Relaxed structures: LiBiZr2O6

In LiBiZr2O6, every Bi atom was replaced by Sc or Sb. Each began in the structure of LiBiZr2O6, and the atoms and the lattice relaxed within its symmetry.

LiBiZr2O6 (C2/m), unstable to distortion according to a learned potential, relaxed in LDA (SIESTA):
{"group": "C2/m", "cell": {"a": 16.572, "b": 3.673, "c": 11.056, "beta": 126.96}, "sites": [["Bi", "4i", 0.1791, 0.5, 0.0523], ["Li", "4i", 0.2051, 0.5, 0.381], ["O", "4i", 0.011, 0.5, 0.3914], ["O", "4i", 0.0643, 0, 0.9052], ["O", "4i", 0.1146, 0, 0.6657], ["O", "4i", 0.1528, 0, 0.4717], ["O", "4i", 0.2084, 0.5, 0.8768], ["O", "4i", 0.2092, 0, 0.2741], ["Zr", "4i", 0.0013, 0, 0.3107], ["Zr", "4i", 0.1481, 0.5, 0.6248]]}

LiScZr2O6 (C2/m), relaxed in LDA (SIESTA):
{"group": "C2/m", "cell": {"a": 18.03, "b": 3.299, "c": 12.337, "beta": 131.71}, "sites": [["Li", "4i", 0.2, 0.5, 0.0033], ["O", "4i", 0.037, 0.5, 0.4505], ["O", "4i", 0.0772, 0, 0.7479], ["O", "4i", 0.1105, 0, 0.2694], ["O", "4i", 0.18, 0, 0.649], ["O", "4i", 0.1905, 0.5, 0.4925], ["O", "4i", 0.2491, 0.5, 0.899], ["Sc", "4i", 0.1995, 0.5, 0.34], ["Zr", "4i", 0.0778, 0, 0.4039], ["Zr", "4i", 0.128, 0.5, 0.7005]]}

LiSbZr2O6 (C2/m), unstable to distortion according to a learned potential, relaxed in LDA (SIESTA):
{"group": "C2/m", "cell": {"a": 18.703, "b": 3.418, "c": 12.515, "beta": 130.62}, "sites": [["Li", "4i", 0.2152, 0.5, 0.4064], ["O", "4i", 0.0374, 0.5, 0.6236], ["O", "4i", 0.0711, 0, 0.4041], ["O", "4i", 0.0993, 0, 0.9214], ["O", "4i", 0.1601, 0, 0.6803], ["O", "4i", 0.1936, 0.5, 0.8885], ["O", "4i", 0.2372, 0.5, 0.5822], ["Sb", "4i", 0.1892, 0.5, 0.0507], ["Zr", "4i", 0.074, 0, 0.7333], ["Zr", "4i", 0.1201, 0.5, 0.5434]]}
